Relaxed structures: UCd2O5

Biaxial strain was applied to UCd2O5 in the (001) plane. Positive strain is tensile. Indices refer to the conventional cell of the ordered crystal (C2/c). The atoms and the rest of the lattice relaxed, so that the only stress is the imposed one.

UCd2O5 (C2/c), relaxed in r2SCAN (doubtful: two programs disagree under PBEsol):
{"group": "C2/c", "cell": {"a": 11.642, "b": 5.368, "c": 8.044, "beta": 111.26}, "sites": [["Cd", "8f", 0.1503, 0.4813, 0.2776], ["O", "4e", 0, 0.1944, 0.25], ["O", "8f", 0.0906, 0.2954, 0.9681], ["O", "8f", 0.1657, 0.1722, 0.6378], ["U", "4a", 0, 0, 0]]}

UCd2O5 (C2/c), +1% biaxial strain in the (001) plane, relaxed in r2SCAN (doubtful: two programs disagree under PBEsol):
{"group": "C2/c", "cell": {"a": 11.76, "b": 5.422, "c": 7.978, "beta": 112.39}, "sites": [["Cd", "8f", 0.1469, 0.487, 0.2702], ["O", "4e", 0, 0.1946, 0.25], ["O", "8f", 0.0855, 0.3005, 0.9641], ["O", "8f", 0.1675, 0.1599, 0.6417], ["U", "4a", 0, 0, 0]]}

UCd2O5 (C2/c), +1% biaxial strain in the (001) plane, relaxed in PBEsol (doubtful: two programs disagree under PBEsol):
{"group": "C2/c", "cell": {"a": 11.709, "b": 5.43, "c": 7.911, "beta": 112.57}, "sites": [["Cd", "8f", 0.1428, 0.4921, 0.2589], ["O", "4e", 0, 0.1912, 0.25], ["O", "8f", 0.0821, 0.307, 0.9591], ["O", "8f", 0.1695, 0.1479, 0.6434], ["U", "4a", 0, 0, 0]]}

UCd2O5 (C2/c), +2% biaxial strain in the (001) plane, relaxed in r2SCAN (doubtful: two programs disagree under PBEsol):
{"group": "C2/c", "cell": {"a": 11.877, "b": 5.476, "c": 7.92, "beta": 113.55}, "sites": [["Cd", "8f", 0.1442, 0.492, 0.2653], ["O", "4e", 0, 0.1944, 0.25], ["O", "8f", 0.0815, 0.3041, 0.9612], ["O", "8f", 0.1689, 0.15, 0.6457], ["U", "4a", 0, 0, 0]]}

UCd2O5 (C2/c), +2% biaxial strain in the (001) plane, relaxed in PBEsol (doubtful: two programs disagree under PBEsol):
{"group": "C2/c", "cell": {"a": 11.826, "b": 5.483, "c": 7.859, "beta": 113.75}, "sites": [["Cd", "8f", 0.1408, 0.4967, 0.256], ["O", "4e", 0, 0.1905, 0.25], ["O", "8f", 0.0789, 0.3094, 0.9572], ["O", "8f", 0.1706, 0.1401, 0.6473], ["U", "4a", 0, 0, 0]]}

UCd2O5 (C2/c), +3% biaxial strain in the (001) plane, relaxed in r2SCAN (doubtful: two programs disagree under PBEsol):
{"group": "C2/c", "cell": {"a": 11.996, "b": 5.529, "c": 7.87, "beta": 114.68}, "sites": [["Cd", "8f", 0.1423, 0.4964, 0.2622], ["O", "4e", 0, 0.1937, 0.25], ["O", "8f", 0.0784, 0.3066, 0.9593], ["O", "8f", 0.1699, 0.142, 0.6496], ["U", "4a", 0, 0, 0]]}

UCd2O5 (C2/c), +3% biaxial strain in the (001) plane, relaxed in PBEsol (doubtful: two programs disagree under PBEsol):
{"group": "C2/c", "cell": {"a": 11.944, "b": 5.537, "c": 7.813, "beta": 114.88}, "sites": [["Cd", "8f", 0.1395, 0.4992, 0.7546], ["O", "4e", 0, 0.1894, 0.25], ["O", "8f", 0.0765, 0.311, 0.9561], ["O", "8f", 0.1714, 0.1338, 0.6508], ["U", "4a", 0, 0, 0]]}

UCd2O5 (C2/c), +3% biaxial strain in the (001) plane, other dimensions held, relaxed in r2SCAN (doubtful: two programs disagree under PBEsol):
{"group": "C2/c", "cell": {"a": 11.993, "b": 5.529, "c": 8.076, "beta": 111.85}, "sites": [["Cd", "8f", 0.1458, 0.4902, 0.2641], ["O", "4e", 0, 0.1989, 0.25], ["O", "8f", 0.0806, 0.2966, 0.9598], ["O", "8f", 0.1668, 0.1506, 0.6438], ["U", "4a", 0, 0, 0]]}

UCd2O5 (C2/c), +3% biaxial strain in the (001) plane, other dimensions held, relaxed in PBEsol (doubtful: two programs disagree under PBEsol):
{"group": "C2/c", "cell": {"a": 11.94, "b": 5.537, "c": 8.004, "beta": 111.94}, "sites": [["Cd", "8f", 0.1426, 0.4947, 0.2549], ["O", "4e", 0, 0.1941, 0.25], ["O", "8f", 0.0781, 0.3027, 0.9563], ["O", "8f", 0.1682, 0.1407, 0.6448], ["U", "4a", 0, 0, 0]]}
